Relaxed structures: Cu2HgSnTe4

In Cu2HgSnTe4, one Sn atom in 4 was replaced by Na or Ir. All runs used one cell of 32 atoms, in which the atoms and the lattice relaxed.

Cu2HgSnTe4 (I-42m), relaxed in N12 (VASP):
{"group": "I-42m", "cell": {"a": 6.253, "c": 12.269}, "sites": [["Cu", "4d", 0, 0.5, 0.25], ["Hg", "2a", 0, 0, 0], ["Sn", "2b", 0, 0, 0.5], ["Te", "8i", 0.2466, 0.2466, 0.6425]]}

Na substituting for Sn in Cu2HgSnTe4 (I-42m), 1 in 4, relaxed in r2SCAN (our DFT code):
{"group": "I-4m2", "cell": {"a": 8.806, "c": 24.992}, "sites": [["Cu", "16j", 0.2437, 0.2485, 0.3747], ["Hg", "4e", 0, 0, 0.2441], ["Hg", "4f", 0, 0.5, 0.0088], ["Na", "2a", 0, 0, 0], ["Sn", "2b", 0, 0, 0.5], ["Sn", "2c", 0, 0.5, 0.25], ["Sn", "2d", 0, 0.5, 0.75], ["Te", "8i", 0, 0.2439, 0.3179], ["Te", "8i", 0, 0.2496, 0.0766], ["Te", "8i", 0, 0.2514, 0.5693], ["Te", "8i", 0, 0.2572, 0.8234]]}

Na substituting for Sn in Cu2HgSnTe4 (I-42m), 1 in 4, relaxed in PBEsol (our DFT code):
{"group": "I-4m2", "cell": {"a": 8.719, "c": 24.799}, "sites": [["Cu", "16j", 0.2438, 0.2477, 0.3746], ["Hg", "4e", 0, 0, 0.2441], ["Hg", "4f", 0, 0.5, 0.0077], ["Na", "2a", 0, 0, 0], ["Sn", "2b", 0, 0, 0.5], ["Sn", "2c", 0, 0.5, 0.25], ["Sn", "2d", 0, 0.5, 0.75], ["Te", "8i", 0, 0.2421, 0.3184], ["Te", "8i", 0, 0.251, 0.077], ["Te", "8i", 0, 0.2533, 0.57], ["Te", "8i", 0, 0.2555, 0.8242]]}

Na substituting for Sn in Cu2HgSnTe4 (I-42m), 1 in 4, relaxed in N12 (VASP):
{"group": "I-4m2", "cell": {"a": 8.793, "c": 24.809}, "sites": [["Cu", "16j", 0.2436, 0.2481, 0.3747], ["Hg", "4e", 0, 0, 0.2441], ["Hg", "4f", 0, 0.5, 0.0083], ["Na", "2a", 0, 0, 0], ["Sn", "2b", 0, 0, 0.5], ["Sn", "2c", 0, 0.5, 0.25], ["Sn", "2d", 0, 0.5, 0.75], ["Te", "8i", 0, 0.2447, 0.3178], ["Te", "8i", 0, 0.2506, 0.0771], ["Te", "8i", 0, 0.2507, 0.5694], ["Te", "8i", 0, 0.2577, 0.8236]]}

Na substituting for Sn in Cu2HgSnTe4 (I-42m), 1 in 4, relaxed in r2SCAN+SOC (our DFT code):
{"group": "I-4m2", "cell": {"a": 8.766, "c": 25.186}, "sites": [["Cu", "16j", 0.2436, 0.2482, 0.3744], ["Hg", "4e", 0, 0, 0.2439], ["Hg", "4f", 0, 0.5, 0.0081], ["Na", "2a", 0, 0, 0], ["Sn", "2b", 0, 0, 0.5], ["Sn", "2c", 0, 0.5, 0.25], ["Sn", "2d", 0, 0.5, 0.75], ["Te", "8i", 0, 0.2427, 0.3176], ["Te", "8i", 0, 0.2509, 0.0764], ["Te", "8i", 0, 0.2522, 0.5692], ["Te", "8i", 0, 0.2567, 0.8233]]}

Na substituting for Sn in Cu2HgSnTe4 (I-42m), 1 in 4, relaxed in HSE06 (our DFT code):
{"group": "I-4m2", "cell": {"a": 8.813, "c": 25.107}, "sites": [["Cu", "16j", 0.2432, 0.2482, 0.3743], ["Hg", "4e", 0, 0, 0.2436], ["Hg", "4f", 0, 0.5, 0.0072], ["Na", "2a", 0, 0, 0], ["Sn", "2b", 0, 0, 0.5], ["Sn", "2c", 0, 0.5, 0.25], ["Sn", "2d", 0, 0.5, 0.75], ["Te", "8i", 0, 0.2446, 0.3161], ["Te", "8i", 0, 0.2497, 0.5684], ["Te", "8i", 0, 0.2533, 0.0767], ["Te", "8i", 0, 0.2585, 0.8223]]}

Ir substituting for Sn in Cu2HgSnTe4 (I-42m), 1 in 4, relaxed in r2SCAN (our DFT code):
{"group": "I-4m2", "cell": {"a": 8.826, "c": 24.276}, "sites": [["Cu", "16j", 0.2455, 0.2464, 0.1224], ["Hg", "4e", 0, 0, 0.2549], ["Hg", "4f", 0, 0.5, 0.0069], ["Ir", "2a", 0, 0, 0], ["Sn", "2b", 0, 0, 0.5], ["Sn", "2c", 0, 0.5, 0.25], ["Sn", "2d", 0, 0.5, 0.75], ["Te", "8i", 0, 0.2251, 0.0654], ["Te", "8i", 0, 0.2479, 0.8205], ["Te", "8i", 0, 0.2517, 0.5701], ["Te", "8i", 0, 0.2577, 0.3253]]}

Ir substituting for Sn in Cu2HgSnTe4 (I-42m), 1 in 4, relaxed in PBEsol (our DFT code):
{"group": "I-4m2", "cell": {"a": 8.747, "c": 24.07}, "sites": [["Cu", "16j", 0.2457, 0.2463, 0.1226], ["Hg", "4e", 0, 0, 0.255], ["Hg", "4f", 0, 0.5, 0.0064], ["Ir", "2a", 0, 0, 0], ["Sn", "2b", 0, 0, 0.5], ["Sn", "2c", 0, 0.5, 0.25], ["Sn", "2d", 0, 0.5, 0.75], ["Te", "8i", 0, 0.2255, 0.0658], ["Te", "8i", 0, 0.2453, 0.821], ["Te", "8i", 0, 0.2538, 0.5708], ["Te", "8i", 0, 0.2557, 0.3261]]}

Ir substituting for Sn in Cu2HgSnTe4 (I-42m), 1 in 4, relaxed in N12 (VASP):
{"group": "I-4m2", "cell": {"a": 8.816, "c": 24.113}, "sites": [["Cu", "16j", 0.2456, 0.2465, 0.1226], ["Hg", "4e", 0, 0, 0.2545], ["Hg", "4f", 0, 0.5, 0.0054], ["Ir", "2a", 0, 0, 0], ["Sn", "2b", 0, 0, 0.5], ["Sn", "2c", 0, 0.5, 0.25], ["Sn", "2d", 0, 0.5, 0.75], ["Te", "8i", 0, 0.2247, 0.0652], ["Te", "8i", 0, 0.2484, 0.8206], ["Te", "8i", 0, 0.25, 0.5706], ["Te", "8i", 0, 0.2579, 0.3253]]}

Ir substituting for Sn in Cu2HgSnTe4 (I-42m), 1 in 4, relaxed in r2SCAN+SOC (our DFT code):
{"group": "I-4m2", "cell": {"a": 8.812, "c": 24.316}, "sites": [["Cu", "16j", 0.2455, 0.2465, 0.1225], ["Hg", "4e", 0, 0, 0.2547], ["Hg", "4f", 0, 0.5, 0.0067], ["Ir", "2a", 0, 0, 0], ["Sn", "2b", 0, 0, 0.5], ["Sn", "2c", 0, 0.5, 0.25], ["Sn", "2d", 0, 0.5, 0.75], ["Te", "8i", 0, 0.2262, 0.0653], ["Te", "8i", 0, 0.247, 0.8203], ["Te", "8i", 0, 0.2526, 0.57], ["Te", "8i", 0, 0.2565, 0.3251]]}

Ir substituting for Sn in Cu2HgSnTe4 (I-42m), 1 in 4, relaxed in HSE06 (our DFT code):
{"group": "I-4m2", "cell": {"a": 8.848, "c": 24.325}, "sites": [["Cu", "16j", 0.2453, 0.2471, 0.1227], ["Hg", "4e", 0, 0, 0.254], ["Hg", "4f", 0, 0.5, 0.0045], ["Ir", "2a", 0, 0, 0], ["Sn", "2b", 0, 0, 0.5], ["Sn", "2c", 0, 0.5, 0.25], ["Sn", "2d", 0, 0.5, 0.75], ["Te", "8i", 0, 0.2266, 0.0638], ["Te", "8i", 0, 0.2488, 0.5695], ["Te", "8i", 0, 0.2497, 0.8195], ["Te", "8i", 0, 0.2582, 0.3235]]}
